Relaxed structures: Nb2WMo2

In Nb2WMo2, every W atom was replaced by Ti, Ru or Ta. Each began in the structure of Nb2WMo2, and the atoms and the lattice relaxed within its symmetry.

Nb2WMo2 (I4/mmm), relaxed in r2SCAN (our DFT code):
{"group": "I4/mmm", "cell": {"a": 3.203, "c": 16.117}, "sites": [["Mo", "4e", 0, 0, 0.2969], ["Nb", "4e", 0, 0, 0.1002], ["W", "2b", 0, 0, 0.5]]}

Nb2WMo2 (I4/mmm), relaxed in PBEsol (our DFT code):
{"group": "I4/mmm", "cell": {"a": 3.18, "c": 16.003}, "sites": [["Mo", "4e", 0, 0, 0.2971], ["Nb", "4e", 0, 0, 0.1004], ["W", "2b", 0, 0, 0.5]]}

Nb2WMo2 (I4/mmm), relaxed in LAK (VASP):
{"group": "I4/mmm", "cell": {"a": 3.249, "c": 16.364}, "sites": [["Mo", "4e", 0, 0, 0.2966], ["Nb", "4e", 0, 0, 0.1], ["W", "2b", 0, 0, 0.5]]}

Nb2TiMo2 (I4/mmm), relaxed in PBEsol (our DFT code):
{"group": "I4/mmm", "cell": {"a": 3.171, "c": 16.187}, "sites": [["Mo", "4e", 0, 0, 0.2977], ["Nb", "4e", 0, 0, 0.1036], ["Ti", "2b", 0, 0, 0.5]]}

Nb2TiMo2 (I4/mmm), relaxed in LAK (VASP):
{"group": "I4/mmm", "cell": {"a": 3.248, "c": 16.647}, "sites": [["Mo", "4e", 0, 0, 0.2971], ["Nb", "4e", 0, 0, 0.105], ["Ti", "2b", 0, 0, 0.5]]}

Nb2RuMo2 (I4/mmm), relaxed in r2SCAN (our DFT code):
{"group": "I4/mmm", "cell": {"a": 3.184, "c": 15.933}, "sites": [["Mo", "4e", 0, 0, 0.2976], ["Nb", "4e", 0, 0, 0.0996], ["Ru", "2b", 0, 0, 0.5]]}

Nb2RuMo2 (I4/mmm), relaxed in PBEsol (our DFT code):
{"group": "I4/mmm", "cell": {"a": 3.162, "c": 15.821}, "sites": [["Mo", "4e", 0, 0, 0.2976], ["Nb", "4e", 0, 0, 0.0994], ["Ru", "2b", 0, 0, 0.5]]}

Nb2RuMo2 (I4/mmm), relaxed in LAK (VASP):
{"group": "I4/mmm", "cell": {"a": 3.229, "c": 16.17}, "sites": [["Mo", "4e", 0, 0, 0.2976], ["Nb", "4e", 0, 0, 0.0997], ["Ru", "2b", 0, 0, 0.5]]}

Nb2TaMo2 (I4/mmm), relaxed in PBEsol (our DFT code):
{"group": "I4/mmm", "cell": {"a": 3.199, "c": 16.189}, "sites": [["Mo", "4e", 0, 0, 0.2973], ["Nb", "4e", 0, 0, 0.104], ["Ta", "2b", 0, 0, 0.5]]}

Nb2TaMo2 (I4/mmm), relaxed in LAK (VASP):
{"group": "I4/mmm", "cell": {"a": 3.263, "c": 16.703}, "sites": [["Mo", "4e", 0, 0, 0.2966], ["Nb", "4e", 0, 0, 0.1048], ["Ta", "2b", 0, 0, 0.5]]}
